Relaxed structures: Ca2Cu4GaSi3

One point defect at a time was put into Ca2Cu4GaSi3: Si vacancy (4-fold site); Cu vacancy (site 3 of 3). The perfect cell has 30 atoms. Its lattice was held, and the atoms relaxed.

A neutral Si vacancy (4-fold site) in Ca2Cu4GaSi3 (P-4m2), 30-atom cell, relaxed in r2SCAN:
{"group": "C222", "cell": {"a": 5.679, "b": 17.038, "c": 10.077}, "sites": [["Ca", "4k", 0.25, 0.25, 0.7622], ["Ca", "8l", 0.2484, 0.0831, 0.2481], ["Cu", "2a", 0, 0, 0], ["Cu", "2b", 0, 0.5, 0], ["Cu", "4g", 0, 0.1631, 0], ["Cu", "4g", 0, 0.3374, 0], ["Cu", "4k", 0.25, 0.25, 0.355], ["Cu", "8l", 0.2391, 0.4113, 0.6354], ["Ga", "2c", 0, 0.5, 0.5], ["Ga", "4h", 0, 0.169, 0.5], ["Si", "4h", 0, 0.3272, 0.5], ["Si", "4k", 0.25, 0.25, 0.1213], ["Si", "8l", 0.2494, 0.0813, 0.8682]]}

A neutral Si vacancy (4-fold site) in Ca2Cu4GaSi3 (P-4m2), 30-atom cell, relaxed in PBEsol:
{"group": "C222", "cell": {"a": 5.599, "b": 16.796, "c": 10.168}, "sites": [["Ca", "4k", 0.25, 0.25, 0.7607], ["Ca", "8l", 0.249, 0.0834, 0.2466], ["Cu", "2a", 0, 0, 0], ["Cu", "2b", 0, 0.5, 0], ["Cu", "4g", 0, 0.1641, 0], ["Cu", "4g", 0, 0.3364, 0], ["Cu", "4k", 0.25, 0.25, 0.3553], ["Cu", "8l", 0.2402, 0.4122, 0.6385], ["Ga", "2c", 0, 0.5, 0.5], ["Ga", "4h", 0, 0.1673, 0.5], ["Si", "4h", 0, 0.3287, 0.5], ["Si", "4k", 0.25, 0.25, 0.1243], ["Si", "8l", 0.2489, 0.0815, 0.8684]]}

A neutral Cu vacancy (site 3 of 3) in Ca2Cu4GaSi3 (P-4m2), 30-atom cell, relaxed in r2SCAN:
29
Lattice="-4.016 -4.016 0 -4.016 8.0319 0 0 0 -10.0771" pbc="T T T"
Cu -4.019 -3.911 -10.064
Cu -2.108 -2.006 -10.062
Cu -5.924 2.006 -10.062
Cu -4.013 3.911 -10.064
Si -6.021 0.001 -8.793
Si -2.011 -0.001 -8.793
Si -6.024 4.016 -8.785
Ca -4.016 6.024 -7.674
Ca -4.025 -1.99 -7.581
Ca -4.006 1.99 -7.581
Cu -6.031 0.033 -6.439
Cu -2.001 -0.033 -6.439
Cu -6.024 4.016 -6.394
Si -4.016 0 -5.077
Ga -2.008 2.008 -5.059
Si -4.005 4.037 -5.084
Si -4.027 8.011 -5.084
Ga -6.279 1.994 -4.93
Ga -5.769 6.038 -4.93
Cu -3.922 -2.03 -3.736
Cu -4.11 2.03 -3.736
Ca -1.968 -0.01 -2.492
Ca -6.024 4.016 -2.455
Ca -2.048 4.026 -2.492
Si -4.027 -1.981 -1.371
Si -4.005 1.981 -1.371
Si -4.016 6.024 -1.005
Cu -4.016 0 -0.028
Cu -2.008 2.008 -0.025

A neutral Cu vacancy (site 3 of 3) in Ca2Cu4GaSi3 (P-4m2), 30-atom cell, relaxed in PBEsol:
29
Lattice="-3.9589 -3.9589 0 -3.9589 7.9177 0 0 0 -10.1681" pbc="T T T"
Cu -3.971 -3.857 -10.158
Cu -2.077 -1.967 -10.155
Cu -5.841 1.967 -10.155
Cu -3.947 3.857 -10.158
Si -5.938 3.959 -8.866
Si -5.936 0 -8.85
Si -1.982 0 -8.85
Ca -3.971 -1.962 -7.65
Ca -3.947 1.962 -7.65
Ca -3.959 5.938 -7.743
Cu -5.948 0.037 -6.506
Cu -1.97 -0.037 -6.506
Cu -5.938 3.959 -6.491
Si -3.959 0 -5.116
Ga -1.979 1.979 -5.101
Si -7.914 3.961 -5.131
Si -3.963 3.957 -5.131
Ga -6.173 1.975 -4.976
Ga -5.703 5.943 -4.976
Cu -3.874 -1.996 -3.739
Cu -4.044 1.996 -3.739
Ca -1.935 -0.012 -2.521
Ca -5.938 3.959 -2.469
Ca -2.024 3.971 -2.521
Si -3.974 -1.948 -1.39
Si -3.943 1.948 -1.39
Si -3.959 5.938 -1.051
Cu -3.959 0 -0.019
Cu -1.979 1.979 -0.018
